Computed properties of Au3TaSeTe3 (R3m)

This crystal was derived from Cu3NbSeTe3 (R3m) by replacing Cu by Au, then replacing Nb by Ta.

Method
We optimised the atoms and lattice with plane-wave r2SCAN in our DFT code, keeping the symmetry. We then ran G0W0@HSE06 (VASP) on the result. For comparison we relaxed it with PBEsol (our DFT code).

Computing times, on virtual CPUs of a shared AMD EPYC server
Method | k-points | One run
r2SCAN (our DFT code) | 6×6×6 | 2 min on 1 CPU
r2SCAN (VASP) | 6×6×6 | not given
PBEsol (our DFT code) | 6×6×6 | 63 s on 1 CPU
r2SCAN+D3(BJ) (our DFT code) | 6×6×6 | 69 s on 1 CPU
HSE06 (VASP) | 6×6×6 | not given
r2SCAN0 (VASP) | 3×3×3 | not given
G0W0@HSE06 (VASP) | 2×2×2 | not given
evGW0@PBEsol (VASP) | 2×2×2 | not given
One run is the wall time to compute the 8-atom cell from scratch, at fixed geometry with those k-points, plus any analysis of its bands, orbitals and charges, which differs between methods. HSE06 (VASP) takes its exact exchange from every second k-point along each axis. Semilocal runs correct the energies, forces and stresses of r2SCAN0 (VASP) for a coarse k-mesh, and a single run's time leaves them out.

The G0W0@HSE06 gap is rough, as its basis and k-mesh aren't fully converged. Spin-orbit coupling is left out of the properties listed below, though the crystal holds Te.

Structure
The crystal is trigonal (R3m). Its primitive cell in POSCAR format:
Au3TaSeTe3
1.0
4.358 2.5161 3.6817
-4.358 2.5161 3.6817
0 -5.0322 3.6817
Au Se Ta Te
3 1 1 3
Direct
0.1706 0.6613 0.1706
0.1706 0.1706 0.6613
0.6613 0.1706 0.1706
0.9451 0.9451 0.9451
0.1675 0.1675 0.1675
0.4186 0.9054 0.4186
0.4186 0.4186 0.9054
0.9054 0.4186 0.4186

Stability
At 0 K, PBEsol finds no imaginary vibration at the zone centre.

Properties
Property | r2SCAN | G0W0@HSE06 | PBEsol
Band gap (eV) | 1.09 | 1.70 | 0.80
Formation energy (eV/atom) | −0.285 | n/a | −0.207
Volume per atom (Å³) | 30.28 | n/a | 29.09
Bulk modulus (GPa) | n/a | n/a | 32
Harmonic-mean electron mass (m_e) | 0.334 | n/a | 0.310

In r2SCAN the gap is indirect; the valence edge is mainly Te p and Au d. The self-consistent evGW0@PBEsol in the program VASP gives a band gap of 1.43 eV. r2SCAN+D3(BJ) in our DFT code disagrees on the harmonic-mean electron mass, giving 0.538 m_e. r2SCAN0 typically makes a semiconductor's gap 0.7 eV too wide. The hybrid r2SCAN0 in the program VASP disagrees on the band gap, giving 2.41 eV.